Relaxed structures: La3Ir

The outermost plane of La on both faces of a (100) film of La3Ir was replaced by Y, Ce or Pr. The film has 24 atoms in its cell. They relaxed, at the in-plane lattice that an earlier step gave it.

A (100) film of La3Ir, about 11 Å thick, relaxed in PBEsol:
24
Lattice="9.9793 0 0 0 6.4956 0 0 0 23.4047" pbc="T T F"
La 7.484 4.15 6.68
La 5.35 1.009 7.466
La 9.619 1.009 7.466
Ir 2.495 6.262 7.531
La 0.744 4.373 8.715
La 4.246 4.373 8.715
Ir 7.484 2.59 8.777
La 2.495 0.924 9.884
La 7.484 5.587 9.981
Ir 2.495 3.841 10.924
La 5.614 2.141 10.998
La 9.355 2.141 10.998
La 0.624 5.389 12.407
La 4.366 5.389 12.407
Ir 7.484 0.593 12.481
La 2.495 2.339 13.423
La 7.484 4.172 13.521
Ir 2.495 5.838 14.628
La 5.733 1.125 14.69
La 9.236 1.125 14.69
Ir 7.484 3.014 15.874
La 0.36 4.256 15.939
La 4.629 4.256 15.939
La 2.495 0.902 16.725

A (100) film of La3Ir, about 11 Å thick, relaxed in r2SCAN:
24
Lattice="9.9793 0 0 0 6.4956 0 0 0 23.4047" pbc="T T F"
La 7.484 4.141 6.528
La 5.334 1.026 7.309
La 9.635 1.026 7.309
Ir 2.495 6.269 7.432
Ir 7.484 2.63 8.664
La 0.733 4.4 8.652
La 4.256 4.4 8.652
La 2.495 0.913 9.841
La 7.484 5.573 9.889
Ir 2.495 3.864 10.909
La 5.624 2.079 10.95
La 9.345 2.079 10.95
Ir 7.484 0.616 12.496
La 0.635 5.326 12.454
La 4.355 5.326 12.454
La 2.495 2.325 13.516
La 7.484 4.16 13.563
Ir 2.495 5.878 14.741
La 5.723 1.153 14.753
La 9.246 1.153 14.753
Ir 7.484 3.021 15.973
La 0.344 4.274 16.096
La 4.645 4.274 16.096
La 2.495 0.893 16.876

A (100) film of La3Ir, about 11 Å thick, with Y for the outermost La, relaxed in PBEsol:
24
Lattice="9.9793 0 0 0 6.4956 0 0 0 23.0455" pbc="T T F"
Y 7.484 4.215 6.657
La 5.414 1.007 7.27
La 9.555 1.007 7.27
Ir 2.495 6.262 7.336
La 0.747 4.389 8.513
La 4.243 4.389 8.513
Ir 7.484 2.484 8.636
La 2.495 0.933 9.671
La 7.484 5.599 9.816
Ir 2.495 3.831 10.72
La 5.614 2.142 10.828
La 9.355 2.142 10.828
La 0.624 5.389 12.217
La 4.365 5.389 12.217
Ir 7.484 0.583 12.325
La 2.495 2.351 13.23
La 7.484 4.181 13.375
Ir 2.495 5.732 14.41
La 5.736 1.141 14.533
La 9.232 1.141 14.533
Ir 7.484 3.014 15.71
La 0.424 4.255 15.776
La 4.565 4.255 15.776
Y 2.495 0.967 16.389

A (100) film of La3Ir, about 11 Å thick, with Y for the outermost La, relaxed in r2SCAN:
24
Lattice="9.9793 0 0 0 6.4956 0 0 0 23.0455" pbc="T T F"
Y 7.484 4.233 6.483
La 5.432 1.029 7.13
La 9.537 1.029 7.13
Ir 2.495 6.295 7.237
La 0.738 4.426 8.43
La 4.252 4.426 8.43
Ir 7.484 2.57 8.532
La 2.495 0.911 9.632
La 7.484 5.539 9.709
Ir 2.495 3.862 10.676
La 5.634 2.04 10.787
La 9.334 2.04 10.787
La 0.645 5.287 12.258
La 4.345 5.287 12.258
Ir 7.484 0.615 12.369
La 2.495 2.291 13.337
La 7.484 4.159 13.414
Ir 2.495 5.817 14.513
La 5.727 1.178 14.615
La 9.241 1.178 14.615
Ir 7.484 3.047 15.809
La 0.442 4.277 15.916
La 4.547 4.277 15.916
Y 2.495 0.986 16.563

A (100) film of La3Ir, about 11 Å thick, with Ce for the outermost La, spin-polarized, relaxed in PBEsol:
24
Lattice="9.9793 0 0 0 6.4956 0 0 0 23.0455" pbc="T T F"
Ce 7.484 4.183 6.614
La 5.386 0.997 7.26
La 9.583 0.997 7.26
Ir 2.495 6.246 7.334
La 0.735 4.37 8.515
La 4.254 4.37 8.515
Ir 7.484 2.635 8.611
La 2.495 0.913 9.677
La 7.484 5.592 9.807
Ir 2.495 3.833 10.726
La 5.611 2.132 10.838
La 9.357 2.132 10.838
La 0.622 5.38 12.208
La 4.368 5.38 12.208
Ir 7.484 0.585 12.32
La 2.495 2.344 13.239
La 7.484 4.161 13.369
Ir 2.495 5.883 14.434
La 5.725 1.122 14.531
La 9.244 1.122 14.531
Ir 7.484 2.998 15.712
La 0.397 4.245 15.786
La 4.593 4.245 15.786
Ce 2.495 0.935 16.432

A (100) film of La3Ir, about 11 Å thick, with Pr for the outermost La, spin-polarized, relaxed in PBEsol:
24
Lattice="9.9793 0 0 0 6.4956 0 0 0 23.0455" pbc="T T F"
Pr 7.484 4.155 6.506
La 5.387 1.01 7.29
La 9.582 1.01 7.29
Ir 2.495 6.267 7.341
La 0.74 4.376 8.513
La 4.249 4.376 8.513
Ir 7.484 2.609 8.615
La 2.495 0.923 9.687
La 7.484 5.569 9.809
Ir 2.495 3.843 10.72
La 5.619 2.131 10.833
La 9.35 2.131 10.833
La 0.629 5.379 12.212
La 4.36 5.379 12.212
Ir 7.484 0.595 12.326
La 2.495 2.321 13.237
La 7.484 4.17 13.359
Ir 2.495 5.856 14.43
La 5.73 1.128 14.533
La 9.239 1.128 14.533
Ir 7.484 3.019 15.704
La 0.398 4.258 15.756
La 4.592 4.258 15.756
Pr 2.495 0.907 16.539
